Crystal record: TaFe3Ni2 (Fmm2)

This crystal was modelled from W2Co (I4/mcm) by replacing Co by Ni, then replacing 25% of the W by Ta in an ordered pattern, then replacing W by Fe.

Method
r2SCAN: meta-GGA DFT (our DFT code), gave the structure
PBEsol: plane-wave DFT (our DFT code), relaxed for itself
PBEsol+SOC: plane-wave DFT (VASP), at the r2SCAN geometry
SevenNet-l3i5: machine-learned potential, relaxed for itself

Computing times, on virtual CPUs of a shared AMD EPYC server
Method | k-points | One run
r2SCAN (our DFT code) | 9×9×9 | 1.9 min on 2 CPUs
PBEsol (our DFT code) | 9×9×9 | 1.9 min on 1 CPU
PBEsol+SOC (VASP) | 9×9×9 | not given
r2SCAN (our DFT code, second run) | 9×9×9 | 79 s on 2 CPUs
SevenNet-l3i5 | n/a | under 1 s on 1 CPU
PBEsol+DMFT (w2dynamics) | 8×8×8 | not given
One run is the wall time to compute the 6-atom cell from scratch, at fixed geometry with those k-points, plus any analysis of its bands, orbitals and charges, which differs between methods. DMFT's k-points and times are for primitive cells, which can have fewer atoms, and one run covers its bands and all the iterations of its loop.

r2SCAN tends to overstate a metal's moments. The density of states is a broadened average over interpolated bands, and can be 20% or more from the value at the Fermi level itself. Bulk TaFe3Ni2 was computed with parallel spins. At its relaxed geometry under PBEsol, the lower of two antiparallel starts ends about 90 meV per magnetic atom higher, and no other order was tried.

Structure
The crystal is orthorhombic, Fmm2 (No. 42), with a = 4.696 Å, b = 8.136 Å, c = 8.013 Å. Its sites are Ni 8b (1/4, 1/4, 0.259); Ta 4a (0, 0, 0.642); Fe 4a (0, 0, 0.331), 8c (0, 0.153, 0.005).

Stability
At 0 K, r2SCAN finds no imaginary vibration at the zone centre.

Properties
Property | r2SCAN | PBEsol | PBEsol+SOC | SevenNet-l3i5
Formation energy (eV/atom) | 0.015 | 0.018 | n/a | −0.051
Spin moment per atom (μB) | 1.40 | 1.20 | 1.24 | n/a
Volume per atom (Å³) | 12.76 | 12.20 | n/a | 12.89
Bulk modulus (GPa) | n/a | 207 | n/a | 211
Density of states at E_F (states/eV per atom) | 0.60 | 0.82 | 0.87 | n/a
Shear modulus (GPa) | n/a | 64 | n/a | 44
Debye temperature from elasticity (K) | n/a | 359 | n/a | 301
Highest phonon at Γ (cm⁻¹) | 378 | 391 | n/a | 395

It has no band gap in r2SCAN, and the states at the Fermi level are mainly Fe d and Ni d. Dynamical mean-field theory (PBEsol+DMFT in w2dynamics; U = 6.6 eV and J = 0.82 eV on Fe d; U = 8.5 eV and J = 0.93 eV on Ni d) describes the paramagnet at 600 K. Such results depend on U and J. The paramagnet is a bad metal, in which d electrons of Fe scatter too strongly to form quasiparticles, so it has no mass enhancement. It has unscreened d moments of up to 2.2 μB.